Relaxed structures: ZrTiN2

The amount of C in ZrTiN2 was varied, by putting it in place of one N atom (site 2 of 6) in cells of 36 and 12 atoms. In each cell the atoms and the lattice relaxed.

ZrTiN2 (P3m1), relaxed in r2SCAN (VASP):
{"group": "P3m1", "cell": {"a": 3.131, "c": 15.283}, "sites": [["N", "1a", 0, 0, 0.0848], ["N", "1a", 0, 0, 0.5965], ["N", "1b", "1/3", "2/3", 0.2404], ["N", "1b", "1/3", "2/3", 0.752], ["N", "1c", "2/3", "1/3", 0.4186], ["N", "1c", "2/3", "1/3", 0.9077], ["Ti", "1a", 0, 0, 0.8293], ["Ti", "1c", "2/3", "1/3", 0.1632], ["Ti", "1c", "2/3", "1/3", 0.6744], ["Zr", "1a", 0, 0, 0.3293], ["Zr", "1b", "1/3", "2/3", 0.5076], ["Zr", "1b", "1/3", "2/3", 0.9964]]}

ZrTiN2 (P3m1), relaxed in PBEsol (VASP):
{"group": "P3m1", "cell": {"a": 3.107, "c": 15.169}, "sites": [["N", "1a", 0, 0, 0.0851], ["N", "1a", 0, 0, 0.5971], ["N", "1b", "1/3", "2/3", 0.24], ["N", "1b", "1/3", "2/3", 0.752], ["N", "1c", "2/3", "1/3", 0.4187], ["N", "1c", "2/3", "1/3", 0.9071], ["Ti", "1a", 0, 0, 0.8292], ["Ti", "1c", "2/3", "1/3", 0.1631], ["Ti", "1c", "2/3", "1/3", 0.6745], ["Zr", "1a", 0, 0, 0.3292], ["Zr", "1b", "1/3", "2/3", 0.5078], ["Zr", "1b", "1/3", "2/3", 0.9963]]}

ZrTiN2 (P3m1), relaxed in LDA (GPAW):
{"group": "P3m1", "cell": {"a": 3.081, "c": 15.029}, "sites": [["N", "1a", 0, 0, 0.0848], ["N", "1a", 0, 0, 0.5964], ["N", "1b", "1/3", "2/3", 0.2405], ["N", "1b", "1/3", "2/3", 0.7519], ["N", "1c", "2/3", "1/3", 0.4186], ["N", "1c", "2/3", "1/3", 0.9077], ["Ti", "1a", 0, 0, 0.8292], ["Ti", "1c", "2/3", "1/3", 0.1632], ["Ti", "1c", "2/3", "1/3", 0.6744], ["Zr", "1a", 0, 0, 0.3293], ["Zr", "1b", "1/3", "2/3", 0.5075], ["Zr", "1b", "1/3", "2/3", 0.9964]]}

C substituting for N (site 2 of 6) in ZrTiN2 (P3m1), 5.56% C, relaxed in r2SCAN (VASP):
{"group": "P31m", "cell": {"a": 5.431, "c": 15.302}, "sites": [["C", "1a", 0, 0, 0.2481], ["N", "1a", 0, 0, 0.7595], ["N", "2b", "1/3", "2/3", 0.248], ["N", "2b", "1/3", "2/3", 0.7595], ["N", "3c", 0, 0.3321, 0.091], ["N", "3c", 0, 0.3344, 0.5817], ["N", "3c", 0, 0.6653, 0.9148], ["N", "3c", 0, 0.6675, 0.405], ["Ti", "3c", 0, 0.3265, 0.3255], ["Ti", "3c", 0, 0.3354, 0.8368], ["Ti", "3c", 0, 0.6738, 0.1709], ["Zr", "1a", 0, 0, 0.0007], ["Zr", "1a", 0, 0, 0.4948], ["Zr", "2b", "1/3", "2/3", 0.0037], ["Zr", "2b", "1/3", "2/3", 0.4925], ["Zr", "3c", 0, 0.6661, 0.6709]]}

C substituting for N (site 2 of 6) in ZrTiN2 (P3m1), 5.56% C, relaxed in PBEsol (VASP):
{"group": "P31m", "cell": {"a": 5.389, "c": 15.185}, "sites": [["C", "1a", 0, 0, 0.248], ["N", "1a", 0, 0, 0.7599], ["N", "2b", "1/3", "2/3", 0.2479], ["N", "2b", "1/3", "2/3", 0.76], ["N", "3c", 0, 0.3327, 0.4042], ["N", "3c", 0, 0.3343, 0.9146], ["N", "3c", 0, 0.6658, 0.5817], ["N", "3c", 0, 0.6675, 0.0916], ["Ti", "3c", 0, 0.3285, 0.1708], ["Ti", "3c", 0, 0.6661, 0.8368], ["Ti", "3c", 0, 0.6714, 0.3255], ["Zr", "1a", 0, 0, 0.0018], ["Zr", "1a", 0, 0, 0.494], ["Zr", "2b", "1/3", "2/3", 0.0035], ["Zr", "2b", "1/3", "2/3", 0.4924], ["Zr", "3c", 0, 0.3335, 0.671]]}

C substituting for N (site 2 of 6) in ZrTiN2 (P3m1), 16.7% C, relaxed in r2SCAN (VASP):
12
Lattice="3.1445 0 0 -1.5722 2.7232 0 0 0 15.3401" pbc="T T T"
N 1.572 0.908 1.313
Ti 0 1.815 2.507
N 0 0 3.692
Zr 1.572 0.908 5.043
N 0 1.815 6.409
Zr 0 0 7.755
N 1.572 0.908 9.081
Ti 0 1.815 10.349
C 0 0 11.535
Ti 1.572 0.908 12.716
N 0 1.815 13.991
Zr 0 0 15.319

C substituting for N (site 2 of 6) in ZrTiN2 (P3m1), 16.7% C, relaxed in PBEsol (VASP):
12
Lattice="3.1194 0 0 -1.5597 2.7015 0 0 0 15.2228" pbc="T T T"
N 1.56 0.9 1.309
Ti 0 1.801 2.485
N 0 0 3.657
Zr 1.56 0.9 5.005
N 0 1.801 6.359
Zr 0 0 7.699
N 1.56 0.9 9.029
Ti 0 1.801 10.264
C 0 0 11.447
Ti 1.56 0.9 12.627
N 0 1.801 13.869
Zr 0 0 15.198

C substituting for N (site 2 of 6) in ZrTiN2 (P3m1), 16.7% C, relaxed in LDA (GPAW):
12
Lattice="3.0934 0 0 -1.5467 2.6789 0 0 0 15.0844" pbc="T T T"
N 1.547 0.893 1.293
Ti 0 1.786 2.464
N 0 0 3.631
Zr 1.547 0.893 4.96
N 0 1.786 6.3
Zr 0 0 7.627
N 1.547 0.893 8.939
Ti 0 1.786 10.166
C 0 0 11.343
Ti 1.547 0.893 12.515
N 0 1.786 13.75
Zr 0 0 15.062
